Relaxed structures: Ru3IrO8

In Ru3IrO8, one Ru atom in 6 (site 2 of 2) was replaced by V, Cr or Bi. All runs used one cell of 24 atoms, in which the atoms and the lattice relaxed.

V substituting for Ru (site 2 of 2) in Ru3IrO8 (Cmmm), 1 in 6, spin-polarized, relaxed in PBE (VASP):
24
Lattice="0 6.4095 0 -6.421 0 0 3.2105 -3.2047 6.2113" pbc="T T T"
O -5.174 0 0.006
O -1.247 0 0.006
O -3.211 1.25 1.541
O 0 1.95 1.537
Ru -3.211 3.205 1.514
O 0 4.459 1.537
O -3.211 5.16 1.541
Ru 0 0 1.58
Ir -3.211 0 3.115
O -4.441 3.205 3.098
O -1.98 3.205 3.098
Ir 0 3.205 3.109
O -1.23 0 3.184
O 1.23 0 3.184
O 0 -1.934 4.674
O -3.211 -1.251 4.674
V 0 0 4.668
O -3.211 1.251 4.674
O 0 1.934 4.674
Ru -3.211 3.205 4.662
O -1.248 0 6.127
O 1.248 0 6.127
Ru -3.211 0 6.209
Ru 0 3.205 6.207

Cr substituting for Ru (site 2 of 2) in Ru3IrO8 (Cmmm), 1 in 6, spin-polarized, relaxed in PBE (VASP):
24
Lattice="0 6.3928 0 -6.3942 0 0 3.1971 -3.1964 6.2326" pbc="T T T"
O -5.154 0 0.01
O -1.24 0 0.01
O -3.197 1.244 1.541
O 0 1.951 1.548
Ru -3.197 3.196 1.52
O 0 4.442 1.548
O -3.197 5.149 1.541
Ru 0 0 1.586
Ir -3.197 0 3.121
O -4.421 3.196 3.107
O -1.973 3.196 3.107
Ir 0 3.196 3.124
O -1.225 0 3.157
O 1.225 0 3.157
O 0 -1.931 4.689
O -3.197 -1.246 4.687
Cr 0 0 4.678
O -3.197 1.246 4.687
O 0 1.931 4.689
Ru -3.197 3.196 4.679
Ru -3.197 0 6.229
O -1.242 0 6.194
O 1.242 0 6.194
Ru 0 3.196 6.222

Bi substituting for Ru (site 2 of 2) in Ru3IrO8 (Cmmm), 1 in 6, relaxed in PBE (VASP):
24
Lattice="0 6.5356 0 -6.4792 0 0 3.2396 -3.2678 6.3947" pbc="T T T"
Ru -3.24 0 0.027
Ru 0 3.268 0.031
O -4.558 3.268 0.201
O -1.922 3.268 0.201
Ru 0 0 1.527
O -3.24 1.268 1.597
O 0 1.993 1.574
O 0 4.543 1.574
O -3.24 5.268 1.597
Ru -3.24 3.268 1.664
O -1.289 0 3.022
O 1.289 0 3.022
Ir -3.24 0 3.162
O -4.482 3.268 3.22
O -1.997 3.268 3.22
Ir 0 3.268 3.166
O 0 -2.132 4.803
O -3.24 -1.242 4.801
Bi 0 0 4.805
O -3.24 1.242 4.801
O 0 2.132 4.803
Ru -3.24 3.268 4.799
O -1.985 3.268 6.363
O 1.985 3.268 6.363
